InWO2 (R-3m)

This crystal was derived from ScNbO2 (R-3m; itself made from TiC by substitution) by replacing Sc by Er, then replacing Er by In, then replacing Nb by W.

Structure relaxed by PBEsol in the program VASP. Relaxed separately: the machine-learned potential PET-OMAD-S.

Computing times, on virtual CPUs of a shared server
Method | k-points | One run
PBEsol (VASP) | 14×14×14 | 2.3 min on 1 CPU
r2SCAN (VASP) | 14×14×14 | 6.9 min on 2 CPUs
PET-OMAD-S | n/a | under 1 s on 1 CPU
One run is the wall time to compute the 4-atom cell from scratch, at fixed geometry with those k-points, plus any analysis of its bands, orbitals and charges, which differs between methods.

A machine-learned potential finds that this structure, once disturbed, distorts and gains at least 91 meV per atom. The density of states is a broadened average over interpolated bands, and can be 20% or more from the value at the Fermi level itself. The Fermi velocity is from interpolated bands, which at times puts it 10 to 20% too low.

The crystal is trigonal, R-3m (No. 166, hexagonal axes), with a = 2.852 Å, c = 22.362 Å. Its sites are O 6c (0, 0, 0.2258); In 3a (0, 0, 0); W 3b (0, 0, 1/2).

At 0 K, PET-OMAD-S finds it unstable against strain.

Method | Formation energy (eV/atom) | Volume per atom (Å³) | Density of states at E_F (states/eV per atom) | Mean Fermi velocity (10⁵ m/s)
PBEsol | −1.190 | 13.12 | 0.39 | 6.5
PET-OMAD-S | n/a | 13.45 | n/a | n/a

It has no band gap in PBEsol. With 19×19×19 k-points in place of 14×14×14, PBEsol gives a mean Fermi velocity of 7.6 × 10⁵ m/s.